Mn5Fe4Ni (P4/mmm)

Mn5Fe4Ni was built from Hf5Fe4Pd (P4/mmm) by replacing Hf by Mn, then replacing Pd by Ni.

The geometry is from PBEsol (VASP, 500 eV cutoff) under symmetry constraints. Values from the machine-learned potential PET-OMat-S follow a separate relaxation.

Computing times, on virtual CPUs of a shared AMD EPYC server
Method | k-points | One run
PBEsol (VASP) | 12×12×2 | not given
PET-OMat-S | n/a | under 1 s on 1 CPU
PBEsol+DMFT (w2dynamics) | 14×14×4 | 18 min on 16 CPUs
One run is the wall time to compute the 10-atom cell from scratch, at fixed geometry with those k-points, plus any analysis of its bands, orbitals and charges, which differs between methods. DMFT's k-points and times are for primitive cells, which can have fewer atoms, and one run covers its bands and all the iterations of its loop.

The formation energy's elemental references include antiferromagnetic fcc Mn. The anisotropy is the energy with the spins across an axis, as a mean over such directions, less that with them along it. Here that axis is the crystal's main axis of symmetry. It is the spin-orbit part alone, with no dipolar or shape energy, for a perfectly ordered crystal at 0 K, from the magnetic force theorem on a finer k-mesh than the one listed (in the first method, 23×23×5). In tests on 17 metals, PBEsol gave the measured sign for 16, but came within a factor of two for only 10. Bulk Mn5Fe4Ni was computed with parallel spins. At its relaxed geometry under PBEsol, one antiparallel start ends about 160 meV per magnetic atom higher, and no other order was tried.

Method | Formation energy (eV/atom) | Spin moment per atom (μB) | Volume per atom (Å³) | Magnetocrystalline anisotropy (positive for an easy axis), in meV/atom
PBEsol | 0.091 | 1.64 | 10.87 | −0.021
PET-OMat-S | 0.070 | n/a | 11.34 | n/a

It has no band gap in PBEsol, and the states at the Fermi level are mainly Mn d and Fe d. Dynamical mean-field theory (PBEsol+DMFT in w2dynamics; U = 6.6 eV and J = 0.82 eV on Fe d; U = 6 eV and J = 0.76 eV on Mn d; U = 8.5 eV and J = 0.93 eV on Ni d) describes the paramagnet at 600 K. Such results depend on U and J. The paramagnet is a bad metal, in which d electrons of Mn scatter too strongly to form quasiparticles, so it has no mass enhancement. It has unscreened d moments of up to 3.0 μB.

At 0 K, PET-OMat-S finds no imaginary vibration in a supercell of 40 atoms. In PBEsol it is unstable against its elements.

The crystal is tetragonal (P4/mmm). Its primitive cell in POSCAR format:
Mn5Fe4Ni
1.0
2.7889 0 0
0 2.7889 0
0 0 13.9807
Fe Ni Mn
4 1 5
Direct
0.5 0.5 0.0972
0.5 0.5 0.9028
0.5 0.5 0.295
0.5 0.5 0.705
0.5 0.5 0.5
0 0 0
0 0 0.1972
0 0 0.8028
0 0 0.3951
0 0 0.6049